Relaxed structures: KLiZn3O4

Biaxial strain was applied to KLiZn3O4 in the (001) plane. Positive strain is tensile. Indices refer to the conventional cell of the ordered crystal (Cm). On the tetragonal axes of the simpler crystal in which Li and Zn aren't told apart, (001) is of the type {110}. The atoms and the rest of the lattice relaxed, so that the only stress is the imposed one.

KLiZn3O4 (Cm), relaxed in r2SCAN (VASP):
{"group": "Cm", "cell": {"a": 11.524, "b": 3.321, "c": 8.101, "beta": 134.44}, "sites": [["K", "2a", 0.0002, 0, 0.9967], ["Li", "2a", 0.3143, 0.5, 0.1844], ["O", "2a", 0.0895, 0.5, 0.8157], ["O", "2a", 0.2266, 0, 0.6312], ["O", "2a", 0.2563, 0.5, 0.3589], ["O", "2a", 0.3926, 0, 0.1725], ["Zn", "2a", 0.1194, 0.5, 0.4397], ["Zn", "2a", 0.1933, 0, 0.8379], ["Zn", "2a", 0.3634, 0, 0.5302]]}

KLiZn3O4 (Cm), relaxed in PBEsol (VASP):
{"group": "Cm", "cell": {"a": 11.534, "b": 3.314, "c": 8.111, "beta": 134.53}, "sites": [["K", "2a", 0.0005, 0, 0.9971], ["Li", "2a", 0.3144, 0.5, 0.1854], ["O", "2a", 0.0897, 0.5, 0.8166], ["O", "2a", 0.2268, 0, 0.6311], ["O", "2a", 0.2558, 0.5, 0.3588], ["O", "2a", 0.3925, 0, 0.1714], ["Zn", "2a", 0.1188, 0.5, 0.4384], ["Zn", "2a", 0.1934, 0, 0.837], ["Zn", "2a", 0.3637, 0, 0.5315]]}

KLiZn3O4 (Cm), +0.5% biaxial strain in the (001) plane, relaxed in r2SCAN (VASP):
{"group": "Cm", "cell": {"a": 11.497, "b": 3.338, "c": 8.096, "beta": 134.34}, "sites": [["K", "2a", 0.4999, 0.5, 0.9962], ["Li", "2a", 0.1882, 0, 0.5579], ["O", "2a", 0.1077, 0.5, 0.39], ["O", "2a", 0.2441, 0, 0.8476], ["O", "2a", 0.272, 0.5, 0.1763], ["O", "2a", 0.4094, 0, 0.6341], ["Zn", "2a", 0.1367, 0.5, 0.8031], ["Zn", "2a", 0.3066, 0.5, 0.4504], ["Zn", "2a", 0.38, 0, 0.2004]]}

KLiZn3O4 (Cm), +0.5% biaxial strain in the (001) plane, relaxed in PBEsol (VASP):
{"group": "Cm", "cell": {"a": 11.497, "b": 3.33, "c": 8.105, "beta": 134.36}, "sites": [["K", "2a", 0, 0, 0.0041], ["Li", "2a", 0.3143, 0.5, 0.443], ["O", "2a", 0.0902, 0.5, 0.3651], ["O", "2a", 0.2278, 0, 0.8237], ["O", "2a", 0.255, 0.5, 0.1514], ["O", "2a", 0.3923, 0, 0.6109], ["Zn", "2a", 0.1195, 0.5, 0.7997], ["Zn", "2a", 0.1933, 0, 0.5499], ["Zn", "2a", 0.3631, 0, 0.1961]]}

KLiZn3O4 (Cm), +1% biaxial strain in the (001) plane, relaxed in r2SCAN (VASP):
{"group": "Cm", "cell": {"a": 11.442, "b": 3.355, "c": 8.09, "beta": 134.0}, "sites": [["K", "2a", 0.4995, 0.5, 0.004], ["Li", "2a", 0.315, 0.5, 0.4446], ["O", "2a", 0.0904, 0.5, 0.3672], ["O", "2a", 0.2277, 0, 0.8235], ["O", "2a", 0.2555, 0.5, 0.1516], ["O", "2a", 0.3923, 0, 0.6089], ["Zn", "2a", 0.1205, 0.5, 0.7999], ["Zn", "2a", 0.1925, 0, 0.5482], ["Zn", "2a", 0.3622, 0, 0.196]]}

KLiZn3O4 (Cm), +1% biaxial strain in the (001) plane, relaxed in PBEsol (VASP):
{"group": "Cm", "cell": {"a": 11.428, "b": 3.347, "c": 8.101, "beta": 134.04}, "sites": [["K", "2a", 0.0004, 0, 0.9956], ["Li", "2a", 0.1859, 0, 0.5576], ["O", "2a", 0.108, 0.5, 0.392], ["O", "2a", 0.2458, 0, 0.85], ["O", "2a", 0.2712, 0.5, 0.1751], ["O", "2a", 0.4093, 0, 0.6325], ["Zn", "2a", 0.1375, 0.5, 0.8036], ["Zn", "2a", 0.3067, 0.5, 0.4499], ["Zn", "2a", 0.3798, 0, 0.1999]]}

KLiZn3O4 (Cm), +1.5% biaxial strain in the (001) plane, relaxed in r2SCAN (VASP):
{"group": "Cm", "cell": {"a": 11.353, "b": 3.371, "c": 8.083, "beta": 133.65}, "sites": [["K", "2a", 0.0007, 0, 0.9952], ["Li", "2a", 0.1885, 0, 0.5595], ["O", "2a", 0.108, 0.5, 0.3962], ["O", "2a", 0.2459, 0, 0.8505], ["O", "2a", 0.2699, 0.5, 0.174], ["O", "2a", 0.4086, 0, 0.6294], ["Zn", "2a", 0.1379, 0.5, 0.8012], ["Zn", "2a", 0.3065, 0.5, 0.4502], ["Zn", "2a", 0.3783, 0, 0.2]]}

KLiZn3O4 (Cm), +1.5% biaxial strain in the (001) plane, relaxed in PBEsol (VASP):
{"group": "Cm", "cell": {"a": 11.358, "b": 3.363, "c": 8.096, "beta": 133.71}, "sites": [["K", "2a", 0.4993, 0.5, 0.0051], ["Li", "2a", 0.3139, 0.5, 0.4416], ["O", "2a", 0.0911, 0.5, 0.3699], ["O", "2a", 0.2298, 0, 0.826], ["O", "2a", 0.2534, 0.5, 0.1486], ["O", "2a", 0.3917, 0, 0.6049], ["Zn", "2a", 0.1209, 0.5, 0.8004], ["Zn", "2a", 0.1934, 0, 0.5505], ["Zn", "2a", 0.362, 0, 0.1969]]}

KLiZn3O4 (Cm), +1.5% biaxial strain in the (001) plane, other dimensions held, relaxed in r2SCAN (VASP):
{"group": "Cm", "cell": {"a": 11.568, "b": 3.371, "c": 8.16, "beta": 134.22}, "sites": [["K", "2a", 0.4998, 0.5, 0.996], ["Li", "2a", 0.1846, 0, 0.5547], ["O", "2a", 0.1075, 0.5, 0.3874], ["O", "2a", 0.2423, 0, 0.8478], ["O", "2a", 0.2751, 0.5, 0.1792], ["O", "2a", 0.4097, 0, 0.6326], ["Zn", "2a", 0.1375, 0.5, 0.8067], ["Zn", "2a", 0.3076, 0.5, 0.4515], ["Zn", "2a", 0.3805, 0, 0.2002]]}

KLiZn3O4 (Cm), +1.5% biaxial strain in the (001) plane, other dimensions held, relaxed in PBEsol (VASP):
{"group": "Cm", "cell": {"a": 11.566, "b": 3.363, "c": 8.171, "beta": 134.25}, "sites": [["K", "2a", 0.0003, 0, 0.0042], ["Li", "2a", 0.3162, 0.5, 0.4448], ["O", "2a", 0.0903, 0.5, 0.3673], ["O", "2a", 0.2251, 0, 0.8213], ["O", "2a", 0.2568, 0.5, 0.1511], ["O", "2a", 0.3923, 0, 0.6127], ["Zn", "2a", 0.1191, 0.5, 0.7999], ["Zn", "2a", 0.1928, 0, 0.5497], ["Zn", "2a", 0.3626, 0, 0.1929]]}
